Relaxed structures: InGa5P2As4

One point defect at a time was put into InGa5P2As4: In-on-Ga antisite (site 2 of 5); Ga vacancy (site 4 of 5). The perfect cell has 36 atoms. Its lattice was held, and the atoms relaxed.

InGa5P2As4 (Cm), relaxed in optB88-vdW (CP2K):
{"group": "Cm", "cell": {"a": 15.16, "b": 4.059, "c": 9.727, "beta": 105.88}, "sites": [["As", "2a", 0.073, 0, 0.2558], ["As", "2a", 0.2345, 0.5, 0.6004], ["As", "2a", 0.3365, 0, 0.312], ["As", "2a", 0.4029, 0, 0.9303], ["Ga", "2a", 0.0596, 0.5, 0.1036], ["Ga", "2a", 0.1116, 0.5, 0.7304], ["Ga", "2a", 0.2192, 0, 0.4456], ["Ga", "2a", 0.2734, 0, 0.0462], ["Ga", "2a", 0.3908, 0.5, 0.777], ["In", "2a", 0.4466, 0.5, 0.397], ["P", "2a", 0.0187, 0, 0.6703], ["P", "2a", 0.1812, 0.5, 0.9833]]}

A neutral In-on-Ga antisite (site 2 of 5) in InGa5P2As4 (Cm), 36-atom cell, relaxed in r2SCAN (our DFT code):
36
Lattice="7.4441 -5.9867 0.0009 7.4441 5.9867 0.0009 -2.6158 0 9.1966" pbc="T T T"
Ga 3.941 0 0.445
Ga 11.387 -2 0.459
Ga 11.387 2 0.459
Ga 8.075 -3.991 0.954
Ga 8.062 0 0.98
Ga 8.075 3.991 0.954
As 0.444 0 2.349
As 7.885 -2.001 2.357
As 7.885 2.001 2.357
As 4.211 -3.987 2.862
As 4.197 0 2.877
As 4.211 3.987 2.862
In 5.621 -2.004 3.613
In 13.07 0 3.632
In 5.621 2.004 3.613
Ga 9.58 -2.012 4.089
Ga 2.11 0 4.113
Ga 9.58 2.012 4.089
As 1.897 -1.999 5.524
As 9.479 0 5.463
As 1.897 1.999 5.524
P 5.88 -2.112 6.125
P 5.88 2.112 6.125
P -1.47 0 6.154
Ga 7.167 -4.015 6.717
In 7.171 0 6.689
Ga 7.167 4.015 6.717
Ga 3.744 -2.016 7.158
Ga 11.258 0 7.158
Ga 3.744 2.016 7.158
As 3.554 -4.001 8.575
As 3.567 0 8.561
As 3.554 4.001 8.575
P 0.13 -1.997 9.039
P 0.13 1.997 9.039
P 7.585 0 9.159

A neutral In-on-Ga antisite (site 2 of 5) in InGa5P2As4 (Cm), 36-atom cell, relaxed in PBEsol (our DFT code):
36
Lattice="7.4237 -5.9737 0.0039 7.4237 5.9737 0.0039 -2.605 0 9.1769" pbc="T T T"
Ga 3.929 0 0.443
Ga 11.355 -1.997 0.459
Ga 11.355 1.997 0.459
Ga 8.055 -3.983 0.954
Ga 8.041 0 0.98
Ga 8.055 3.983 0.954
As 0.444 0 2.344
As 7.865 -1.997 2.355
As 7.865 1.997 2.355
As 4.201 -3.979 2.857
As 4.186 0 2.872
As 4.201 3.979 2.857
In 5.608 -1.999 3.61
In 13.036 0 3.631
In 5.608 1.999 3.61
Ga 9.553 -2.009 4.089
Ga 2.103 0 4.11
Ga 9.553 2.009 4.089
As 1.892 -1.994 5.516
As 9.453 0 5.459
As 1.892 1.994 5.516
P 5.867 -2.105 6.113
P -1.464 0 6.137
P 5.867 2.105 6.113
Ga 7.147 -4.006 6.707
In 7.151 0 6.679
Ga 7.147 4.006 6.707
Ga 3.737 -2.011 7.144
Ga 11.23 0 7.146
Ga 3.737 2.011 7.144
As 3.562 0 8.545
As 3.55 -3.993 8.559
As 3.55 3.993 8.559
P 0.135 -1.992 9.02
P 0.135 1.992 9.02
P 7.569 0 9.142

A neutral In-on-Ga antisite (site 2 of 5) in InGa5P2As4 (Cm), 36-atom cell, relaxed in optB88-vdW (CP2K):
36
Lattice="7.58 -6.0878 0.0011 7.58 6.0878 0.0011 -2.6634 0 9.3552" pbc="T T T"
Ga 11.617 -2.046 0.442
Ga 4.041 0 0.43
Ga 11.617 2.046 0.442
Ga 8.216 -4.052 0.969
Ga 8.222 0 1.031
Ga 8.216 4.052 0.969
As 8.009 -2.04 2.415
As 0.418 0 2.382
As 8.009 2.04 2.415
As 4.28 -4.057 2.905
As 4.257 0 2.921
As 4.28 4.057 2.905
In 5.699 -2.037 3.687
In 13.29 0 3.715
In 5.699 2.037 3.687
Ga 9.746 -2.041 4.163
Ga 2.114 0 4.166
Ga 9.746 2.041 4.163
As 1.941 -2.029 5.616
As 9.637 0 5.571
As 1.941 2.029 5.616
P 5.996 -2.146 6.231
P 5.996 2.146 6.231
P -1.487 0 6.269
Ga 7.321 -4.075 6.831
In 7.291 0 6.827
Ga 7.321 4.075 6.831
Ga 3.826 -2.04 7.274
Ga 11.462 0 7.276
Ga 3.826 2.04 7.274
As 3.63 -4.063 8.709
As 3.66 0 8.714
As 3.63 4.063 8.709
P 0.133 -2.027 9.194
P 0.133 2.027 9.194
P 7.731 0 9.33

A neutral Ga vacancy (site 4 of 5) in InGa5P2As4 (Cm), 36-atom cell, relaxed in r2SCAN (our DFT code):
35
Lattice="7.4441 -5.9867 0.0009 7.4441 5.9867 0.0009 -2.6158 0 9.1966" pbc="T T T"
Ga 11.406 -1.99 0.427
Ga 3.933 0 0.44
Ga 11.406 1.99 0.427
Ga 8.056 -4.024 0.901
Ga 8.069 0 0.938
Ga 8.056 4.024 0.901
As 7.871 -2 2.337
As 7.871 2 2.337
As 0.421 0 2.355
As 4.198 -4.025 2.874
As 4.209 0 2.868
As 4.198 4.025 2.874
In 5.621 -2.015 3.647
In 5.621 2.015 3.647
In 13.097 0 3.783
Ga 9.562 -1.96 4.136
Ga 2.121 0 4.092
Ga 9.562 1.96 4.136
As 1.931 -1.998 5.516
As 1.931 1.998 5.516
As 9.376 0 5.615
P 5.973 -2.027 6.161
P 5.973 2.027 6.161
P -1.596 0 6.286
Ga 7.171 -4.075 6.693
Ga 7.166 0 6.684
Ga 7.171 4.075 6.693
Ga 3.795 -2.052 7.143
Ga 3.795 2.052 7.143
As 3.548 -4.089 8.495
As 3.548 4.089 8.495
As 3.559 0 8.554
P 0.135 -1.996 9.034
P 7.56 0 9.031
P 0.135 1.996 9.034

A neutral Ga vacancy (site 4 of 5) in InGa5P2As4 (Cm), 36-atom cell, relaxed in PBEsol (our DFT code):
35
Lattice="7.4237 -5.9737 0.0039 7.4237 5.9737 0.0039 -2.605 0 9.1769" pbc="T T T"
Ga 11.389 -1.976 0.411
Ga 3.919 0 0.434
Ga 11.389 1.976 0.411
Ga 8.024 -4.017 0.888
Ga 8.037 0 0.942
Ga 8.024 4.017 0.888
As 7.848 -1.999 2.338
As 7.848 1.999 2.338
As 0.417 0 2.351
As 4.185 -4.021 2.863
As 4.203 0 2.861
As 4.185 4.021 2.863
In 5.607 -2.017 3.651
In 5.607 2.017 3.651
In 13.069 0 3.8
Ga 9.535 -1.943 4.143
Ga 2.121 0 4.085
Ga 9.535 1.943 4.143
As 1.927 -1.996 5.511
As 1.927 1.996 5.511
As 9.412 0 5.679
P 5.963 -2.024 6.154
P 5.963 2.024 6.154
P -1.641 0 6.303
Ga 7.147 -4.075 6.68
Ga 7.159 0 6.676
Ga 7.147 4.075 6.68
Ga 3.788 -2.063 7.14
Ga 3.788 2.063 7.14
As 3.546 -4.17 8.42
As 3.546 4.17 8.42
As 3.55 0 8.533
P 0.139 -1.995 9.016
P 7.533 0 9.021
P 0.139 1.995 9.016

A neutral Ga vacancy (site 4 of 5) in InGa5P2As4 (Cm), 36-atom cell, relaxed in optB88-vdW (CP2K):
35
Lattice="7.58 -6.0878 0.0011 7.58 6.0878 0.0011 -2.6634 0 9.3552" pbc="T T T"
Ga 11.668 -2.02 0.411
Ga 3.998 0 0.422
Ga 11.668 2.02 0.411
Ga 8.18 -4.081 0.909
Ga 8.18 4.081 0.909
Ga 8.206 0 0.954
As 7.976 -2.031 2.382
As 0.4 0 2.395
As 7.976 2.031 2.382
As 11.832 -1.994 2.925
As 4.268 0 2.909
As 11.832 1.994 2.925
In 5.695 -2.051 3.736
In 5.695 2.051 3.736
In 13.317 0 3.871
Ga 9.695 -1.98 4.21
Ga 2.141 0 4.155
Ga 9.695 1.98 4.21
As 1.98 -2.033 5.612
As 1.98 2.033 5.612
As 9.621 0 5.777
P 6.101 -2.06 6.278
P 6.101 2.06 6.278
P -1.638 0 6.421
Ga 7.331 -4.157 6.812
Ga 7.341 0 6.81
Ga 7.331 4.157 6.812
Ga 3.883 -2.093 7.277
Ga 3.883 2.093 7.277
As 3.632 -4.25 8.563
As 3.632 4.25 8.563
As 3.622 0 8.695
P 0.136 -2.038 9.197
P 7.7 0 9.202
P 0.136 2.038 9.197
